Relaxed structures: Ga3AlO6

In Ga3AlO6, one Al atom in 4 was replaced by Si or In. All runs used one cell of 40 atoms, in which the atoms and the lattice relaxed.

Si substituting for Al in Ga3AlO6 (R3), 1 in 4, relaxed in PBE (VASP):
{"group": "R3", "cell": {"a": 10.04, "c": 13.541}, "sites": [["Al", "9b", 0.1667, 0.8319, 0.9831], ["Ga", "3a", 0, 0, 0.1442], ["Ga", "3a", 0, 0, 0.3546], ["Ga", "3a", 0, 0, 0.8658], ["Ga", "9b", 0.1664, 0.3357, 0.6882], ["Ga", "9b", 0.1665, 0.8298, 0.4746], ["Ga", "9b", 0.1667, 0.8317, 0.1933], ["O", "9b", 0.0012, 0.8573, 0.7442], ["O", "9b", 0.0102, 0.161, 0.589], ["O", "9b", 0.0182, 0.6752, 0.5815], ["O", "9b", 0.0194, 0.8358, 0.0792], ["O", "9b", 0.0207, 0.3378, 0.0814], ["O", "9b", 0.1561, 0.4809, 0.5831], ["O", "9b", 0.1595, 0.0072, 0.2499], ["O", "9b", 0.1631, 0.6821, 0.0798], ["Si", "3a", 0, 0, 0.6532]]}

In substituting for Al in Ga3AlO6 (R3), 1 in 4, relaxed in PBE (VASP):
{"group": "R3", "cell": {"a": 10.105, "c": 13.637}, "sites": [["Al", "9b", 0.1662, 0.334, 0.9825], ["Ga", "3a", 0, 0, 0.1458], ["Ga", "3a", 0, 0, 0.3553], ["Ga", "3a", 0, 0, 0.8614], ["Ga", "9b", 0.0071, 0.5052, 0.8574], ["Ga", "9b", 0.1648, 0.3335, 0.4758], ["Ga", "9b", 0.1695, 0.8289, 0.6882], ["In", "3a", 0, 0, 0.6409], ["O", "9b", 0.0033, 0.8444, 0.7537], ["O", "9b", 0.0128, 0.6746, 0.5868], ["O", "9b", 0.0173, 0.3336, 0.0778], ["O", "9b", 0.0174, 0.1961, 0.5777], ["O", "9b", 0.0213, 0.8381, 0.0818], ["O", "9b", 0.158, 0.0096, 0.2502], ["O", "9b", 0.1616, 0.4892, 0.5853], ["O", "9b", 0.1662, 0.6844, 0.0818]]}
